Relaxed structures: HfSnSi2O8

One point defect at a time was put into HfSnSi2O8: Si vacancy (site 1 of 2); Si vacancy (site 2 of 2); Sn-on-Si antisite (site 2 of 2). The perfect cell has 36 atoms. Its lattice was held, and the atoms relaxed.

A neutral Si vacancy (site 1 of 2) in HfSnSi2O8 (I-4m2), 36-atom cell, spin-polarized, relaxed in PBE (VASP):
{"group": "I-4m2", "cell": {"a": 6.606, "c": 18.158}, "sites": [["Hf", "2c", 0, 0.5, 0.25], ["Hf", "4f", 0, 0.5, 0.5831], ["O", "8i", 0, 0.1856, 0.6071], ["O", "8i", 0, 0.1868, 0.2731], ["O", "8i", 0, 0.1874, 0.9359], ["O", "8i", 0, 0.3162, 0.8112], ["O", "8i", 0, 0.3168, 0.4789], ["O", "8i", 0, 0.3182, 0.1442], ["Si", "2d", 0, 0.5, 0.75], ["Si", "4e", 0, 0, 0.3323], ["Si", "4f", 0, 0.5, 0.0824], ["Sn", "2b", 0, 0, 0.5], ["Sn", "4e", 0, 0, 0.1623]]}

A neutral Si vacancy (site 2 of 2) in HfSnSi2O8 (I-4m2), 36-atom cell, spin-polarized, relaxed in PBE (VASP):
{"group": "C2", "cell": {"a": 9.343, "b": 9.343, "c": 10.21, "beta": 117.23}, "sites": [["Hf", "2a", 0, 0.6634, 0], ["Hf", "4c", 0.1662, 0.1615, 0.3324], ["O", "4c", 0.0183, 0.3143, 0.7176], ["O", "4c", 0.0209, 0.7586, 0.213], ["O", "4c", 0.0244, 0.0036, 0.3754], ["O", "4c", 0.0245, 0.0897, 0.8787], ["O", "4c", 0.132, 0.5102, 0.9484], ["O", "4c", 0.1394, 0.5644, 0.4514], ["O", "4c", 0.1558, 0.8139, 0.5986], ["O", "4c", 0.1729, 0.2477, 0.5424], ["O", "4c", 0.1757, 0.8262, 0.0449], ["O", "4c", 0.199, 0.2743, 0.1663], ["O", "4c", 0.1993, 0.5012, 0.7096], ["O", "4c", 0.2001, 0.576, 0.2066], ["Si", "2b", 0, 0.9127, 0.5], ["Si", "4c", 0.167, 0.4131, 0.8331], ["Si", "4c", 0.1703, 0.6623, 0.3323], ["Sn", "2b", 0, 0.411, 0.5], ["Sn", "4c", 0.1538, 0.9299, 0.8437]]}

A neutral Sn-on-Si antisite (site 2 of 2) in HfSnSi2O8 (I-4m2), 36-atom cell, relaxed in PBE (VASP):
36
Lattice="0 6.6062 0 6.6062 0 0 -3.3031 -3.3031 -9.0791" pbc="T T T"
Si -0.052 0.017 -9.054
O 1.173 3.292 -8.738
O -1.292 3.307 -8.601
O 1.182 0.04 -7.982
O -1.232 0.02 -7.918
Sn 3.282 0.144 -7.601
Si -0.006 3.296 -7.591
O 3.14 -1.865 -7.469
O 3.212 2.136 -7.336
O -0.009 -2.077 -6.503
O 0.026 2.085 -6.48
Hf 0.005 0.01 -6.054
Sn 3.541 3.546 -6.054
O 2.079 0.031 -5.628
O 4.524 -0.003 -5.605
O 2.131 3.217 -4.772
O 4.736 3.145 -4.639
Si 3.291 -0.001 -4.517
Sn 0.139 3.287 -4.506
O 0.014 -1.227 -4.19
O 0.034 1.187 -4.126
O 3.302 5.32 -3.507
O 3.287 1.178 -3.37
Si 0.011 -0.047 -3.054
Hf 3.297 3.28 -2.917
O 1.171 3.353 -2.615
O 5.258 3.366 -2.401
O 5.387 -0.095 -1.967
O 1.218 -0.111 -1.942
Sn 3.288 -0.01 -1.514
Si -0.029 3.279 -1.514
O 3.203 2.089 -1.062
O 3.187 4.527 -1.087
O 0.057 1.96 -0.628
O 0.045 4.479 -0.414
Hf -0.028 -0.001 -0.112
